Relaxed structures: Cd2HgZnS4

In Cd2HgZnS4, every Cd atom was replaced by Mg, Sn or Pb. Each began in the structure of Cd2HgZnS4, and the atoms and the lattice relaxed within its symmetry.

Cd2HgZnS4 (R3m), relaxed in HSE06 (VASP):
{"group": "R3m", "cell": {"a": 4.085, "c": 40.245}, "sites": [["Cd", "3a", 0, 0, 0.4996], ["Cd", "3a", 0, 0, 0.7468], ["Hg", "3a", 0, 0, 0.2522], ["S", "3a", 0, 0, 0.1889], ["S", "3a", 0, 0, 0.4365], ["S", "3a", 0, 0, 0.6835], ["S", "3a", 0, 0, 0.9422], ["Zn", "3a", 0, 0, 0.0003]]}

Cd2HgZnS4 (R3m), relaxed in r2SCAN (VASP):
{"group": "R3m", "cell": {"a": 4.072, "c": 40.245}, "sites": [["Cd", "3a", 0, 0, 0.4994], ["Cd", "3a", 0, 0, 0.7465], ["Hg", "3a", 0, 0, 0.2521], ["S", "3a", 0, 0, 0.1889], ["S", "3a", 0, 0, 0.4364], ["S", "3a", 0, 0, 0.6833], ["S", "3a", 0, 0, 0.9428], ["Zn", "3a", 0, 0, 0.0005]]}

Mg2HgZnS4 (R3m), relaxed in HSE06 (VASP):
{"group": "R3m", "cell": {"a": 4.008, "c": 39.273}, "sites": [["Hg", "3a", 0, 0, 0.25], ["Mg", "3a", 0, 0, 0.4987], ["Mg", "3a", 0, 0, 0.7489], ["S", "3a", 0, 0, 0.1853], ["S", "3a", 0, 0, 0.4363], ["S", "3a", 0, 0, 0.6865], ["S", "3a", 0, 0, 0.9423], ["Zn", "3a", 0, 0, 0.002]]}

Mg2HgZnS4 (R3m), relaxed in PBEsol (VASP):
{"group": "R3m", "cell": {"a": 3.985, "c": 39.044}, "sites": [["Hg", "3a", 0, 0, 0.7497], ["Mg", "3a", 0, 0, 0.2514], ["Mg", "3a", 0, 0, 0.5011], ["S", "3a", 0, 0, 0.0573], ["S", "3a", 0, 0, 0.3142], ["S", "3a", 0, 0, 0.5638], ["S", "3a", 0, 0, 0.8143], ["Zn", "3a", 0, 0, 0.9981]]}

Mg2HgZnS4 (R3m), relaxed in r2SCAN (VASP):
{"group": "R3m", "cell": {"a": 3.997, "c": 39.255}, "sites": [["Hg", "3a", 0, 0, 0.2499], ["Mg", "3a", 0, 0, 0.4986], ["Mg", "3a", 0, 0, 0.7488], ["S", "3a", 0, 0, 0.1851], ["S", "3a", 0, 0, 0.4362], ["S", "3a", 0, 0, 0.6864], ["S", "3a", 0, 0, 0.9429], ["Zn", "3a", 0, 0, 0.0021]]}

Sn2HgZnS4 (R3m), unstable to distortion according to a learned potential, relaxed in PBEsol (VASP):
{"group": "R3m", "cell": {"a": 3.938, "c": 46.989}, "sites": [["Hg", "3a", 0, 0, 0.2564], ["S", "3a", 0, 0, 0.2004], ["S", "3a", 0, 0, 0.438], ["S", "3a", 0, 0, 0.6736], ["S", "3a", 0, 0, 0.9432], ["Sn", "3a", 0, 0, 0.5034], ["Sn", "3a", 0, 0, 0.7408], ["Zn", "3a", 0, 0, 0.9942]]}

Sn2HgZnS4 (R3m), unstable to distortion according to a learned potential, relaxed in r2SCAN (VASP):
{"group": "R3m", "cell": {"a": 3.962, "c": 49.321}, "sites": [["Hg", "3a", 0, 0, 0.2583], ["S", "3a", 0, 0, 0.2014], ["S", "3a", 0, 0, 0.4366], ["S", "3a", 0, 0, 0.6702], ["S", "3a", 0, 0, 0.9423], ["Sn", "3a", 0, 0, 0.5065], ["Sn", "3a", 0, 0, 0.7416], ["Zn", "3a", 0, 0, 0.9932]]}

Pb2HgZnS4 (R3m), unstable to distortion according to a learned potential, relaxed in PBEsol (VASP):
{"group": "R3m", "cell": {"a": 4.041, "c": 46.407}, "sites": [["Hg", "3a", 0, 0, 0.7422], ["Pb", "3a", 0, 0, 0.2598], ["Pb", "3a", 0, 0, 0.4962], ["S", "3a", 0, 0, 0.0575], ["S", "3a", 0, 0, 0.3273], ["S", "3a", 0, 0, 0.562], ["S", "3a", 0, 0, 0.7988], ["Zn", "3a", 0, 0, 0.0062]]}

Pb2HgZnS4 (R3m), unstable to distortion according to a learned potential, relaxed in r2SCAN (VASP):
{"group": "R3m", "cell": {"a": 4.066, "c": 47.237}, "sites": [["Hg", "3a", 0, 0, 0.2585], ["Pb", "3a", 0, 0, 0.5046], ["Pb", "3a", 0, 0, 0.7404], ["S", "3a", 0, 0, 0.2014], ["S", "3a", 0, 0, 0.4376], ["S", "3a", 0, 0, 0.6719], ["S", "3a", 0, 0, 0.9422], ["Zn", "3a", 0, 0, 0.9934]]}

Mg2HgZnS4 (R3m), held on the lattice of Cd2HgZnS4, relaxed in HSE06 (VASP):
{"group": "R3m", "cell": {"a": 4.085, "c": 40.243}, "sites": [["Hg", "3a", 0, 0, 0.2503], ["Mg", "3a", 0, 0, 0.4988], ["Mg", "3a", 0, 0, 0.7489], ["S", "3a", 0, 0, 0.1857], ["S", "3a", 0, 0, 0.4365], ["S", "3a", 0, 0, 0.6865], ["S", "3a", 0, 0, 0.9421], ["Zn", "3a", 0, 0, 0.0014]]}

Mg2HgZnS4 (R3m), held on the lattice of Cd2HgZnS4, relaxed in PBEsol (VASP):
{"group": "R3m", "cell": {"a": 4.043, "c": 39.893}, "sites": [["Hg", "3a", 0, 0, 0.2504], ["Mg", "3a", 0, 0, 0.499], ["Mg", "3a", 0, 0, 0.7484], ["S", "3a", 0, 0, 0.1861], ["S", "3a", 0, 0, 0.4364], ["S", "3a", 0, 0, 0.6858], ["S", "3a", 0, 0, 0.9425], ["Zn", "3a", 0, 0, 0.0013]]}

Mg2HgZnS4 (R3m), held on the lattice of Cd2HgZnS4, relaxed in r2SCAN (VASP):
{"group": "R3m", "cell": {"a": 4.073, "c": 40.246}, "sites": [["Hg", "3a", 0, 0, 0.2502], ["Mg", "3a", 0, 0, 0.4987], ["Mg", "3a", 0, 0, 0.7487], ["S", "3a", 0, 0, 0.1855], ["S", "3a", 0, 0, 0.4364], ["S", "3a", 0, 0, 0.6864], ["S", "3a", 0, 0, 0.9427], ["Zn", "3a", 0, 0, 0.0014]]}
